Relaxed structures: Hf3CN2

In Hf3CN2, one Hf atom in 24 (next to 2 C and 4 N) was replaced by Zr, Sn or Pb. All runs used one cell of 48 atoms, in which the atoms and the lattice relaxed.

Zr substituting for Hf (next to 2 C and 4 N) in Hf3CN2 (P4/mmm), 1 in 24, relaxed in r2SCAN:
{"group": "I4/mmm", "cell": {"a": 6.455, "c": 27.436}, "sites": [["C", "4e", 0, 0, 0.0842], ["C", "4e", 0, 0, 0.4163], ["C", "8g", 0, 0.5, 0.0835], ["Hf", "2b", 0, 0, 0.5], ["Hf", "4c", 0, 0.5, 0], ["Hf", "4e", 0, 0, 0.166], ["Hf", "4e", 0, 0, 0.3341], ["Hf", "8f", 0.25, 0.25, 0.25], ["Hf", "8g", 0, 0.5, 0.166], ["Hf", "16m", 0.2499, 0.2499, 0.0838], ["N", "4d", 0, 0.5, 0.25], ["N", "4e", 0, 0, 0.2501], ["N", "8h", 0.2474, 0.2474, 0.5], ["N", "16m", 0.2499, 0.2499, 0.3322], ["Zr", "2a", 0, 0, 0]]}

Zr substituting for Hf (next to 2 C and 4 N) in Hf3CN2 (P4/mmm), 1 in 24, relaxed in PBEsol:
{"group": "I4/mmm", "cell": {"a": 6.417, "c": 27.278}, "sites": [["C", "4e", 0, 0, 0.0842], ["C", "4e", 0, 0, 0.4163], ["C", "8g", 0, 0.5, 0.0836], ["Hf", "2b", 0, 0, 0.5], ["Hf", "4c", 0, 0.5, 0], ["Hf", "4e", 0, 0, 0.1663], ["Hf", "4e", 0, 0, 0.3338], ["Hf", "8f", 0.25, 0.25, 0.25], ["Hf", "8g", 0, 0.5, 0.1662], ["Hf", "16m", 0.2499, 0.2499, 0.0837], ["N", "4d", 0, 0.5, 0.25], ["N", "4e", 0, 0, 0.2501], ["N", "8h", 0.2479, 0.2479, 0.5], ["N", "16m", 0.2499, 0.2499, 0.3325], ["Zr", "2a", 0, 0, 0]]}

Sn substituting for Hf (next to 2 C and 4 N) in Hf3CN2 (P4/mmm), 1 in 24, relaxed in r2SCAN:
{"group": "I4/mmm", "cell": {"a": 6.468, "c": 27.366}, "sites": [["C", "4e", 0, 0, 0.082], ["C", "4e", 0, 0, 0.4171], ["C", "8g", 0, 0.5, 0.0835], ["Hf", "2b", 0, 0, 0.5], ["Hf", "4c", 0, 0.5, 0], ["Hf", "4e", 0, 0, 0.166], ["Hf", "4e", 0, 0, 0.3337], ["Hf", "8f", 0.25, 0.25, 0.25], ["Hf", "8g", 0, 0.5, 0.1658], ["Hf", "16m", 0.2475, 0.2475, 0.4156], ["N", "4d", 0, 0.5, 0.25], ["N", "4e", 0, 0, 0.2491], ["N", "8h", 0.2483, 0.2483, 0.5], ["N", "16m", 0.2489, 0.2489, 0.1678], ["Sn", "2a", 0, 0, 0]]}

Sn substituting for Hf (next to 2 C and 4 N) in Hf3CN2 (P4/mmm), 1 in 24, relaxed in PBEsol:
{"group": "I4/mmm", "cell": {"a": 6.432, "c": 27.221}, "sites": [["C", "4e", 0, 0, 0.0823], ["C", "4e", 0, 0, 0.4169], ["C", "8g", 0, 0.5, 0.0835], ["Hf", "2b", 0, 0, 0.5], ["Hf", "4c", 0, 0.5, 0], ["Hf", "4e", 0, 0, 0.1662], ["Hf", "4e", 0, 0, 0.3335], ["Hf", "8f", 0.25, 0.25, 0.25], ["Hf", "8g", 0, 0.5, 0.1661], ["Hf", "16m", 0.2477, 0.2477, 0.4157], ["N", "4d", 0, 0.5, 0.25], ["N", "4e", 0, 0, 0.2492], ["N", "8h", 0.2475, 0.2475, 0.5], ["N", "16m", 0.2492, 0.2492, 0.1676], ["Sn", "2a", 0, 0, 0]]}

Pb substituting for Hf (next to 2 C and 4 N) in Hf3CN2 (P4/mmm), 1 in 24, relaxed in r2SCAN:
{"group": "I4/mmm", "cell": {"a": 6.49, "c": 27.615}, "sites": [["C", "4e", 0, 0, 0.0897], ["C", "4e", 0, 0, 0.4155], ["C", "8g", 0, 0.5, 0.084], ["Hf", "2b", 0, 0, 0.5], ["Hf", "4c", 0, 0.5, 0], ["Hf", "4e", 0, 0, 0.1686], ["Hf", "4e", 0, 0, 0.3332], ["Hf", "8f", 0.25, 0.25, 0.25], ["Hf", "8g", 0, 0.5, 0.1664], ["Hf", "16m", 0.2492, 0.2492, 0.415], ["N", "4d", 0, 0.5, 0.25], ["N", "4e", 0, 0, 0.2506], ["N", "8h", 0.2346, 0.2346, 0.5], ["N", "16m", 0.2496, 0.2496, 0.332], ["Pb", "2a", 0, 0, 0]]}

Pb substituting for Hf (next to 2 C and 4 N) in Hf3CN2 (P4/mmm), 1 in 24, relaxed in PBEsol:
{"group": "I4/mmm", "cell": {"a": 6.452, "c": 27.421}, "sites": [["C", "4e", 0, 0, 0.0888], ["C", "4e", 0, 0, 0.4158], ["C", "8g", 0, 0.5, 0.084], ["Hf", "2b", 0, 0, 0.5], ["Hf", "4c", 0, 0.5, 0], ["Hf", "4e", 0, 0, 0.1685], ["Hf", "4e", 0, 0, 0.3333], ["Hf", "8f", 0.25, 0.25, 0.25], ["Hf", "8g", 0, 0.5, 0.1666], ["Hf", "16m", 0.2488, 0.2488, 0.4151], ["N", "4d", 0, 0.5, 0.25], ["N", "4e", 0, 0, 0.2503], ["N", "8h", 0.2358, 0.2358, 0.5], ["N", "16m", 0.2499, 0.2499, 0.3321], ["Pb", "2a", 0, 0, 0]]}
